Monoclinic TlMnO2F2 from first principles

The starting structure is that of SbFeO2F2 (C2/c), with Fe replaced by Mn, and Sb replaced by Tl.

VASP relaxed the atoms and the lattice in PBE+U, with PBE PAW potentials (O, F, Mn_pv, Tl_d), a 520 eV cutoff, Gaussian smearing of 0.05 eV, U = 3.9 eV on Mn d and 5×5×4 k-points along the computed cell's own vectors. r2SCAN was run once at that geometry, with no U, from the same starting spins. The spins are collinear and spin–orbit coupling is left out, so no moment has an orbital part. An atom's moment is the part within a sphere round it, so the atoms' moments needn't add up to the cell's. In a test, such moments on V to Ni lay typically 0.2 to 0.4 μB from measured ordered moments. In a test, a search of spin orders like the one below ended with antiparallel spins for three in four known antiferromagnets, and with parallel ones for seven in eight ferromagnets.

Computing times, on virtual CPUs of a shared Intel Xeon server
Method | k-points | Work | Runs | Total CPU time
PBE+U (VASP) | 5×5×4 | 1 cell of 12 atoms, relaxed | 6 | 5.2 h
r2SCAN (VASP) | 5×5×4 | 1 cell of 12 atoms, fixed geometry | 1 | 58 min
A total includes any relaxation, mostly from another method's geometry, and further runs for band edges, spin states, other properties or references, whose cells and meshes can differ.

The atoms moved far, or the cell changed much in shape, as it relaxed. So its bonds may not be those of the starting structure. The PBE+U formation energy is against the pure elements, each relaxed by the same method but with no U on Mn. It includes the fitted corrections of Wang et al. (2021) that the Materials Project uses: −0.687 eV for each O, −0.462 eV for each F and −1.668 eV for each Mn. In a test on known compounds, such values lay typically 0.05 eV per atom from measured enthalpies, and over 0.18 in one case of ten. It doesn't show whether the crystal is stable against other compounds.

The crystal is monoclinic, C2/c (No. 15), with a = 11.622 Å, b = 5.270 Å, c = 5.972 Å, β = 91.8°. These and the sites are of the conventional cell, and the computed one has 12 atoms.

Element | Site | Position | Spin moment in PBE+U (μB) | Spin moment in r2SCAN (μB)
O | 8f | 0.4107, 0.3223, 0.0397 | −0.03 | −0.01
F | 8f | 0.2161, 0.4109, 0.2804 | 0.02 | 0.03
Mn | 4c | 1/4, 1/4, 0 | 3.90 | 3.79
Tl | 4e | 0, 0.1561, 1/4 | 0.02 | 0.03

Property | Method and value
Net spin moment of the 12-atom cell | PBE+U gives 8.00 μB, r2SCAN gives 8.00 μB
Formation energy | PBE+U gives −1.953 eV/atom
Volume | PBE+U gives 15.23 Å³ per atom

In PBE+U the state given has parallel spins, and a gap at the computed k-points. Its spins started with sizes of 5 μB on Mn. The crystal was first relaxed from a start with parallel spins, and two other patterns of signs were then tried at that geometry. The first state is the one given. The nearest other had antiparallel spins that cancel, and lay within 1 meV per atom of Mn of it, above or below. So small a difference leaves the true order open. The relaxation kept the symmetry of the atoms and their starting spins. Any distortions of under 0.02 Å were then averaged out.